Computed properties of FeCo3O8 (R-3)

This crystal was derived from FeCo3S8 (R-3) by replacing S by O.

PBE: plane-wave DFT (GPAW), gave the structure

Computing times, on virtual CPUs of a shared server
Method | k-points | One run
PBE (GPAW) | 7×7×7 | 3.9 min on 8 CPUs
One run is the wall time to compute the 12-atom cell from scratch, at fixed geometry with those k-points, plus any analysis of its bands, orbitals and charges, which differs between methods.

The density of states is a broadened average over interpolated bands, and can be 20% or more from the value at the Fermi level itself. PBE often misses the gap of magnetic compounds like this one. The spins were started parallel, and another order may lie lower.

Property | PBE
Formation energy (eV/atom) | −0.834
Spin moment per atom (μB) | 0.21
Volume per atom (Å³) | 8.16
Density of states within 0.4 eV of E_F (states/eV per atom) | 0.67

It has no band gap in PBE, and the states at the Fermi level are mainly Co d and O p.

The crystal is trigonal (R-3). Its primitive cell in POSCAR format:
FeCo3O8
1.0
-3.2609 1.8827 2.6593
0 -3.7653 2.6593
3.2609 1.8827 2.6593
O Fe Co
8 1 3
Direct
0.3541 0.8565 0.1449
0.1449 0.3541 0.8565
0.8565 0.1449 0.3541
0.6428 0.6428 0.6428
0.6459 0.1435 0.8551
0.8551 0.6459 0.1435
0.1435 0.8551 0.6459
0.3572 0.3572 0.3572
0 0 0
0 0.5 0.5
0.5 0 0.5
0.5 0.5 0